Trigonal SrCaO2 from first principles

The starting structure is that of SrO (Fm-3m), with half of the Sr replaced by Ca in one ordered arrangement.

How was it computed?
The geometry is from PBE (our DFT code, 420 eV cutoff) under symmetry constraints. Single-point runs followed with the hybrid HSE06+D4 (our DFT code). Values from the machine-learned potential MACE-MPA-0 and r2SCAN (our DFT code) follow a separate relaxation.

Computing times, on virtual CPUs of a shared Intel Xeon (Granite Rapids) server
Method | k-points | One run
PBE (our DFT code) | 10×10×10 | 7.3 s on 1 CPU
r2SCAN (our DFT code) | 10×10×10 | 42 s on 1 CPU
HSE06+D4 (our DFT code) | 6×6×6 | 87 s on 1 CPU
MACE-MPA-0 | n/a | under 1 s on 1 CPU
One run is the wall time to compute the 4-atom cell from scratch, at fixed geometry with those k-points, plus any analysis of its bands, orbitals and charges, which differs between methods.

Where are the atoms?
The crystal is trigonal (R-3m). Its primitive cell in fractional coordinates:
a, b, c = 3.544, 3.544, 6.151 Å; α, β, γ = 90°, 106.74°, 120°
O 0.4907 0.2454 0.7361
O 0.5093 0.7546 0.2639
Ca 0 0.5 0.5
Sr 0 0 0

Sr has 6 O at 2.56 Å; Ca has 6 O at 2.46 Å.

What does the calculation predict?
Property | Method and value
Band gap (eV) | PBE gives 3.41, HSE06+D4 gives 4.95, r2SCAN gives 3.90
Formation energy (eV/atom) | PBE gives −2.808, MACE-MPA-0 gives −2.947, r2SCAN gives −3.071
Volume per atom (Å³) | PBE gives 15.77, MACE-MPA-0 gives 15.81, r2SCAN gives 15.43
Bulk modulus (GPa) | PBE gives 93, MACE-MPA-0 gives 92
Harmonic-mean electron mass (m_e) | PBE gives 0.549, r2SCAN gives 0.540
Harmonic-mean hole mass (m_e) | PBE gives 0.85, r2SCAN gives 0.89

In PBE the gap is indirect; the valence edge is mainly O p; the conduction edge is mainly Sr d and Ca d. Local-orbital LDA in the program SIESTA disagrees on the bulk modulus, giving 118 GPa.

What is known of its stability?
At 0 K, PBE finds no imaginary vibration at the zone centre.